Crystal record: W2Sn2S3Se5 (P3m1)

This crystal was derived from W2Mo2S3Se5 (P3m1; itself made from WSe2 by substitution) by replacing Mo by Sn.

How was it computed?
We optimised the atoms and lattice with plane-wave PBE+D3(BJ) in VASP, keeping the symmetry.

Computing times, on virtual CPUs of a shared server
Method | k-points | One run
PBE+D3(BJ) (VASP) | 12×12×2 | 2.9 min on 6 CPUs
SCAN (VASP) | 12×12×2 | 38 min on 4 CPUs
One run is the wall time to compute the 12-atom cell from scratch, at fixed geometry with those k-points, plus any analysis of its bands, orbitals and charges, which differs between methods.

The density of states is a broadened average over interpolated bands, and can be 20% or more from the value at the Fermi level itself. The formation energy's elemental references include the S8 molecule.

Where are the atoms?
The crystal is trigonal (P3m1). Its primitive cell in extended XYZ format, in Å:
12
Lattice="1.7211 2.9811 0 -3.4423 0 0 0 0 24.7312" pbc="T T T"
S 0 1.987 17.194
S 0 0 23.302
S 0 0 10.823
Se 0 1.987 13.731
Se 0 0 19.843
Se 0 1.987 1.431
Se 0 0 7.714
Se 0 1.987 4.689
Sn 0 0 15.561
Sn 0 1.987 21.678
W 0 0 3.062
W 0 1.987 9.359

What does the calculation predict?
Property | PBE+D3(BJ)
Formation energy (eV/atom) | −0.317
Volume per atom (Å³) | 21.15
Density of states within 0.4 eV of E_F (states/eV per atom) | 0.21

It has no band gap in PBE+D3(BJ).